Relaxed structures: CuSi2P3

One point defect at a time was put into CuSi2P3: P vacancy (next to 1 Cu and 3 Si); Cu vacancy; Cu interstitial. The perfect cell has 24 atoms. Its lattice was held, and the atoms relaxed.

CuSi2P3 (P3m1), relaxed in PBE (VASP):
{"group": "P3m1", "cell": {"a": 3.742, "c": 9.067}, "sites": [["Cu", "1b", "1/3", "2/3", 0.2658], ["P", "1a", 0, 0, 0.3273], ["P", "1b", "1/3", "2/3", 0.009], ["P", "1c", "2/3", "1/3", 0.6648], ["Si", "1a", 0, 0, 0.5664], ["Si", "1c", "2/3", "1/3", 0.9167]]}

A neutral P vacancy (next to 1 Cu and 3 Si) in CuSi2P3 (P3m1), 24-atom cell, relaxed in PBE (VASP):
{"group": "P3m1", "cell": {"a": 7.484, "c": 9.067}, "sites": [["Cu", "1a", 0, 0, 0.6902], ["Cu", "3d", 0.0044, 0.5022, 0.7504], ["P", "1b", "1/3", "2/3", 0.6712], ["P", "1c", "2/3", "1/3", 0.3335], ["P", "3d", 0.0095, 0.5047, 0.007], ["P", "3d", 0.165, 0.3299, 0.3278], ["P", "3d", 0.3395, 0.1697, 0.6779], ["Si", "1b", "1/3", "2/3", 0.4304], ["Si", "1c", "2/3", "1/3", 0.0759], ["Si", "3d", 0.1387, 0.2773, 0.0694], ["Si", "3d", 0.3292, 0.1646, 0.4363]]}

A neutral Cu vacancy in CuSi2P3 (P3m1), 24-atom cell, relaxed in PBE (VASP):
{"group": "P3m1", "cell": {"a": 7.484, "c": 9.067}, "sites": [["Cu", "3d", 0.5075, 0.015, 0.7212], ["P", "1a", 0, 0, 0.9871], ["P", "1b", "1/3", "2/3", 0.6762], ["P", "1c", "2/3", "1/3", 0.3391], ["P", "3d", 0.1667, 0.3334, 0.3356], ["P", "3d", 0.2918, 0.1459, 0.6782], ["P", "3d", 0.5008, 0.0017, 0.9868], ["Si", "1b", "1/3", "2/3", 0.4349], ["Si", "1c", "2/3", "1/3", 0.0862], ["Si", "3d", 0.1658, 0.3316, 0.0825], ["Si", "3d", 0.3328, 0.1664, 0.4428]]}

A neutral Cu interstitial in CuSi2P3 (P3m1), 24-atom cell, relaxed in PBE (VASP):
25
Lattice="7.4837 0 0 -3.7418 6.481 0 0 0 9.0669" pbc="T T T"
P -1.871 5.469 0.014
Si 1.871 1.131 0.789
Si 5.613 1.052 0.758
Si -0.022 4.315 0.781
Si 3.763 4.315 0.781
P 5.613 1.027 3.002
P -0.008 4.287 3.049
P 3.75 4.287 3.049
P 1.871 1.094 3.072
Si 5.613 3.179 3.889
Si -3.721 6.445 3.893
Si -0.021 6.445 3.893
Si 1.871 3.226 3.95
Cu -1.871 5.145 5.732
P 5.613 2.981 6.045
P 1.871 3.132 6.116
P 0.052 6.313 6.063
P 3.69 6.313 6.063
Cu 0.008 2.026 6.699
Cu 3.734 2.026 6.699
Cu 1.871 5.253 6.777
Cu 1.871 0.514 7.272
P -0.01 2.157 9.023
P 3.752 2.157 9.023
P 1.871 5.365 9.037
